Trigonal Hf2Sc2IrNi2Zn from first principles

This crystal was derived from Sc4IrNi2Zn (R-3m) by making a 4 + 4 superlattice of Sc and Hf (0001) planes ({111} on the underlying cubic axes).

r2SCAN: meta-GGA DFT (VASP), gave the structure
PBEsol: plane-wave DFT (VASP), relaxed for itself
MACE-MPA-0: machine-learned potential, relaxed for itself

Computing times, on virtual CPUs of a shared Intel Xeon server
Method | k-points | One run
r2SCAN (VASP) | 8×8×8 | 26 min on 16 CPUs
PBEsol (VASP) | 8×8×8 | 8 min on 16 CPUs
MACE-MPA-0 | n/a | under 1 s on 1 CPU
One run is the wall time to compute the 16-atom cell from scratch, at fixed geometry with those k-points, plus any analysis of its bands, orbitals and charges, which differs between methods.

The properties listed below are for a state with no moment on Ni. The density of states is a broadened average over interpolated bands, and can be 20% or more from the value at the Fermi level itself.

data_Hf2Sc2IrNi2Zn
_symmetry_space_group_name_H-M 'R3m'
_symmetry_Int_Tables_number 160
_cell_length_a 4.523
_cell_length_b 4.523
_cell_length_c 45.309
_cell_angle_alpha 90
_cell_angle_beta 90
_cell_angle_gamma 120
loop_
_atom_site_label
_atom_site_fract_x
_atom_site_fract_y
_atom_site_fract_z
Hf1 0 0 0.0601
Sc1 0 0 0.5629
Hf2 0 0 0.4387
Sc2 0 0 0.9393
Sc3 0 0 0.6862
Hf3 0 0 0.1878
Hf4 0 0 0.8129
Sc4 0 0 0.3138
Ni1 0 0 0.1161
Ni2 0 0 0.6246
Ni3 0 0 0.381
Ni4 0 0 0.8734
Zn1 0 0 0.7502
Zn2 0 0 0.251
Ir1 0 0 0.9999
Ir2 0 0 0.5021

At 0 K, MACE-MPA-0 finds no imaginary vibration in a supercell of 64 atoms.

Property | Method and value
Formation energy (eV/atom) | r2SCAN gives −0.602, PBEsol gives −0.571, MACE-MPA-0 gives −0.570
Volume per atom (Å³) | r2SCAN gives 16.73, PBEsol gives 16.35, MACE-MPA-0 gives 17.14
Bulk modulus (GPa) | MACE-MPA-0 gives 118
Density of states within 0.4 eV of E_F (states/eV per atom) | r2SCAN gives 0.66, PBEsol gives 0.71

It has no band gap in r2SCAN.